Relaxed structures: NaPF6

In NaPF6, every P atom was replaced by N, As or Sb. Each began in the structure of NaPF6, and the atoms and the lattice relaxed within its symmetry.

NaPF6 (Fm-3m), relaxed in PBE (ABINIT):
{"group": "Fm-3m", "cell": {"a": 7.945}, "sites": [["F", "24e", 0, 0, 0.2054], ["Na", "4b", 0, 0, 0.5], ["P", "4a", 0, 0, 0]]}

NaPF6 (Fm-3m), relaxed in AM05 (SIESTA):
{"group": "Fm-3m", "cell": {"a": 7.853}, "sites": [["F", "24e", 0, 0, 0.2084], ["Na", "4b", 0, 0, 0.5], ["P", "4a", 0, 0, 0]]}

NaNF6 (Fm-3m), unstable to distortion according to a learned potential, relaxed in PBEsol (VASP) (doubtful):
{"group": "Fm-3m", "cell": {"a": 7.729}, "sites": [["F", "24e", 0, 0, 0.2015], ["N", "4a", 0, 0, 0], ["Na", "4b", 0, 0, 0.5]]}

NaNF6 (Fm-3m), unstable to distortion according to a learned potential, relaxed in PBE (ABINIT):
{"group": "Fm-3m", "cell": {"a": 7.906}, "sites": [["F", "24e", 0, 0, 0.1996], ["N", "4a", 0, 0, 0], ["Na", "4b", 0, 0, 0.5]]}

NaNF6 (Fm-3m), unstable to distortion according to a learned potential, relaxed in AM05 (SIESTA):
{"group": "Fm-3m", "cell": {"a": 7.711}, "sites": [["F", "24e", 0, 0, 0.2026], ["N", "4a", 0, 0, 0], ["Na", "4b", 0, 0, 0.5]]}

NaAsF6 (Fm-3m), relaxed in PBE (ABINIT):
{"group": "Fm-3m", "cell": {"a": 8.211}, "sites": [["As", "4a", 0, 0, 0], ["F", "24e", 0, 0, 0.2144], ["Na", "4b", 0, 0, 0.5]]}

NaAsF6 (Fm-3m), relaxed in AM05 (SIESTA):
{"group": "Fm-3m", "cell": {"a": 8.136}, "sites": [["As", "4a", 0, 0, 0], ["F", "24e", 0, 0, 0.2179], ["Na", "4b", 0, 0, 0.5]]}

NaSbF6 (Fm-3m), relaxed in PBEsol (VASP):
{"group": "Fm-3m", "cell": {"a": 8.382}, "sites": [["F", "24e", 0, 0, 0.2272], ["Na", "4b", 0, 0, 0.5], ["Sb", "4a", 0, 0, 0]]}

NaSbF6 (Fm-3m), relaxed in PBE (ABINIT):
{"group": "Fm-3m", "cell": {"a": 8.519}, "sites": [["F", "24e", 0, 0, 0.2251], ["Na", "4b", 0, 0, 0.5], ["Sb", "4a", 0, 0, 0]]}

NaSbF6 (Fm-3m), relaxed in AM05 (SIESTA):
{"group": "Fm-3m", "cell": {"a": 8.424}, "sites": [["F", "24e", 0, 0, 0.229], ["Na", "4b", 0, 0, 0.5], ["Sb", "4a", 0, 0, 0]]}

NaAsF6 (Fm-3m), held on the lattice of NaPF6, relaxed in PBEsol (VASP) (doubtful):
{"group": "Fm-3m", "cell": {"a": 7.818}, "sites": [["As", "4a", 0, 0, 0], ["F", "24e", 0, 0, 0.2233], ["Na", "4b", 0, 0, 0.5]]}

NaAsF6 (Fm-3m), held on the lattice of NaPF6, relaxed in PBE (ABINIT):
{"group": "Fm-3m", "cell": {"a": 7.947}, "sites": [["As", "4a", 0, 0, 0], ["F", "24e", 0, 0, 0.2202], ["Na", "4b", 0, 0, 0.5]]}

NaAsF6 (Fm-3m), held on the lattice of NaPF6, relaxed in AM05 (SIESTA):
{"group": "Fm-3m", "cell": {"a": 7.851}, "sites": [["As", "4a", 0, 0, 0], ["F", "24e", 0, 0, 0.2242], ["Na", "4b", 0, 0, 0.5]]}
